Tetragonal La2PtCuC from first principles

This crystal was modelled from La2CoCuC (P4/mmm) by replacing Co by Pt.

Our DFT code relaxed the cell in r2SCAN, with our DFT code's soft PAW datasets, plane waves to 500 eV, Gaussian smearing of 0.1 eV. A copy was also relaxed with the hybrid HSE06 (our DFT code).

Computing times, on virtual CPUs of a shared Intel Xeon server
Method | k-points | One run
r2SCAN (our DFT code) | 7×7×10 | 77 s on 1 CPU
r2SCAN+rVV10 (our DFT code) | 7×7×10 | 48 s on 1 CPU
HISS (our DFT code) | 6×6×8 | 1.8 min on 4 CPUs
HSE06 (our DFT code) | 6×6×8 | 95 s on 4 CPUs
One run is the wall time to compute the 5-atom cell from scratch, at fixed geometry with those k-points, plus any analysis of its bands, orbitals and charges, which differs between methods.

The formation energy's elemental references include diamond-cubic C. The plasma energy is the unscreened one, from the bands' slopes on the Fermi surface, which was sampled on a fine grid of its own, and not on the k-mesh. It is not the plasmon's energy, which is shifted by transitions between bands. Among metals that have been measured, Drude fits to optical data mostly come within 10% of such values for simple and noble metals. They are up to about 40% lower for transition metals and their compounds, and lower still for strongly correlated ones. The mean over directions is a root mean square. Spin-orbit coupling can matter with Pt: in tests on metals with 5d elements, it lowered the plasma energy by 5% typically and 17% at most. The product ρλ of resistivity and mean free path follows from the Fermi surface alone, which was sampled on a fine grid of its own, and not on the k-mesh. It assumes one mean free path λ for all electrons, and gives neither ρ nor λ by itself. The smaller it is, the less resistivity a thin film's or wire's surfaces add. As a guide to real films it is rough: among metals that have been measured, fits to resistivity against thickness match it for some, and are larger for most, at times tenfold. The mean over directions is a harmonic one, and can be far from the value in any one direction: here the values in the basal plane and along c differ by a factor of up to 2.1. Spin-orbit coupling can matter with Pt: in tests on W and Pt, it raised ρλ by 10 to 25%. HSE06 tends to make a metal's bands too wide and its moments too large, so a GGA is often nearer to measurement.

Formation energy (eV/atom): r2SCAN gives −0.421, HSE06 gives −0.422
Volume per atom (Å³): r2SCAN gives 22.23, HSE06 gives 22.27
Drude plasma energy (mean over directions), in eV: r2SCAN gives 4.48
Resistivity times mean free path, ρλ (mean over directions), in 10⁻¹⁶ Ω m²: r2SCAN gives 12.1

It has no band gap in r2SCAN. It has none in HISS or HSE06 either. The machine-learned potential SevenNet-0 disagrees on the formation energy, giving −0.292 eV/atom. N12 in the program VASP disagrees on the formation energy, giving −0.293 eV/atom.

At 0 K, PBEsol in our DFT code finds an imaginary vibration in a supercell of 80 atoms, which may only come from too few k-points, though HSE06 finds no imaginary vibration at the zone centre.

The crystal is tetragonal, P4/mmm (No. 123), with a = 5.362 Å, c = 3.866 Å. Its sites are C 1b (0, 0, 1/2); Pt 1a (0, 0, 0); Cu 1c (1/2, 1/2, 0); La 2e (0, 1/2, 1/2).